Relaxed structures: TaIr2

Films of TaIr2 with (010) faces were cut to different thicknesses. Each has the bulk's composition, and bare surfaces. The in-plane lattice was held at the bulk's, and all atoms relaxed.

The (010) surface of TaIr2 (Cmmm), 6.0 Å film, relaxed in r2SCAN (VASP):
6
Lattice="3.8693 0 0 0 3.9321 0 0 0 16.9701" pbc="T T F"
Ta 0 0 6.562
Ir 1.935 1.966 6.592
Ir 1.935 0 8.485
Ir 0 1.966 8.485
Ta 0 0 10.408
Ir 1.935 1.966 10.378

The (010) surface of TaIr2 (Cmmm), 6.0 Å film, relaxed in PBEsol (VASP):
6
Lattice="3.8545 0 0 0 3.9101 0 0 0 16.9701" pbc="T T F"
Ta 0 0 6.569
Ir 1.927 1.955 6.604
Ir 1.927 0 8.485
Ir 0 1.955 8.485
Ta 0 0 10.401
Ir 1.927 1.955 10.366

The (010) surface of TaIr2 (Cmmm), 12.0 Å film, relaxed in r2SCAN (VASP):
12
Lattice="3.8693 0 0 0 3.9321 0 0 0 22.9633" pbc="T T F"
Ta 0 0 6.55
Ir 1.935 1.966 6.57
Ir 1.935 0 8.467
Ir 0 1.966 8.475
Ta 0 0 10.358
Ir 1.935 1.966 10.478
Ir 1.935 0 12.486
Ta 0 1.966 12.605
Ir 0 0 14.488
Ir 1.935 1.966 14.496
Ir 1.935 0 16.393
Ta 0 1.966 16.413

The (010) surface of TaIr2 (Cmmm), 12.0 Å film, relaxed in PBEsol (VASP):
12
Lattice="3.8545 0 0 0 3.9101 0 0 0 22.9633" pbc="T T F"
Ta 0 0 6.575
Ir 1.927 1.955 6.599
Ir 1.927 0 8.483
Ir 0 1.955 8.494
Ta 0 0 10.371
Ir 1.927 1.955 10.481
Ir 1.927 0 12.482
Ta 0 1.955 12.592
Ir 0 0 14.469
Ir 1.927 1.955 14.48
Ir 1.927 0 16.364
Ta 0 1.955 16.388

The (010) surface of TaIr2 (Cmmm), 18.0 Å film, relaxed in r2SCAN (VASP):
18
Lattice="3.8693 0 0 0 3.9321 0 0 0 28.9565" pbc="T T F"
Ta 0 0 6.524
Ir 1.935 1.966 6.552
Ir 1.935 0 8.455
Ir 0 1.966 8.454
Ta 0 0 10.333
Ir 1.935 1.966 10.46
Ir 1.935 0 12.48
Ta 0 1.966 12.587
Ir 0 0 14.478
Ir 1.935 1.966 14.478
Ta 0 1.966 16.369
Ir 1.935 0 16.477
Ir 1.935 1.966 18.497
Ta 0 0 18.623
Ir 1.935 0 20.501
Ir 0 1.966 20.503
Ta 0 0 22.432
Ir 1.935 1.966 22.404

The (010) surface of TaIr2 (Cmmm), 18.0 Å film, relaxed in PBEsol (VASP):
18
Lattice="3.8545 0 0 0 3.9101 0 0 0 28.9565" pbc="T T F"
Ta 0 0 6.569
Ir 1.927 1.955 6.6
Ir 1.927 0 8.489
Ir 0 1.955 8.492
Ta 0 0 10.366
Ir 1.927 1.955 10.48
Ir 1.927 0 12.493
Ta 0 1.955 12.595
Ir 0 0 14.478
Ir 1.927 1.955 14.478
Ta 0 1.955 16.361
Ir 1.927 0 16.464
Ir 1.927 1.955 18.476
Ta 0 0 18.59
Ir 1.927 0 20.467
Ir 0 1.955 20.465
Ta 0 0 22.387
Ir 1.927 1.955 22.357
